Computed properties of B3ScAl2N6 (P31m)

This crystal was modelled from GaAlN2 (P3m1; itself made from GaN by substitution) by replacing 33.3% of the Al by Sc in an ordered pattern, then replacing Ga by B.

We optimised the atoms and lattice with plane-wave PBEsol in Quantum ESPRESSO, keeping the symmetry. We then ran the hybrid HSE06 (VASP) on the result. For comparison we relaxed it with the machine-learned potential PET-MAD-S 1.6 and LAK (VASP).

Computing times, on virtual CPUs of a shared server
Method | k-points | One run
PBEsol (Quantum ESPRESSO) | 5×5×5 | 2.3 min on 2 CPUs
LAK (VASP) | 5×5×5 | not given
HSE06 (VASP) | 3×3×3 | not given
PET-MAD-S 1.6 | n/a | under 1 s on 1 CPU
One run is the wall time to compute the 12-atom cell from scratch, at fixed geometry with those k-points, plus any analysis of its bands, orbitals and charges, which differs between methods.

A machine-learned potential finds that this structure, once disturbed, distorts and gains at least 252 meV per atom. In LAK, the valence edge lies off the points of symmetry and was only roughly located, which at times puts the hole mass 10% or more off.

Property | Method and value
Band gap (eV) | PBEsol gives 3.48, HSE06 gives 4.93, LAK gives 4.20
Formation energy (eV/atom) | PBEsol gives −0.972, PET-MAD-S 1.6 gives −1.016, LAK gives −0.952
Volume per atom (Å³) | PBEsol gives 8.78, PET-MAD-S 1.6 gives 8.82, LAK gives 9.01
Harmonic-mean electron mass (m_e) | PBEsol gives 0.821, LAK gives 0.901
Harmonic-mean hole mass (m_e) | LAK gives 1.62

In PBEsol the gap is indirect; the valence edge is mainly N p.

At 0 K, PET-MAD-S 1.6 finds it unstable against strain.

The crystal is trigonal, P31m (No. 157), with a = 5.074 Å, c = 4.725 Å. Its sites are N 3c (0, 0.3631, 0.832), 1a (0, 0, 0.433), 2b (1/3, 2/3, 0.396); Sc 1a (0, 0, 0.983); Al 2b (1/3, 2/3, 0.997); B 3c (0, 0.3433, 0.517). Sc has 4 N at 1.98 to 2.12 Å; Al has 4 N at 1.80 to 1.89 Å; B has 4 N at 1.49 to 1.79 Å.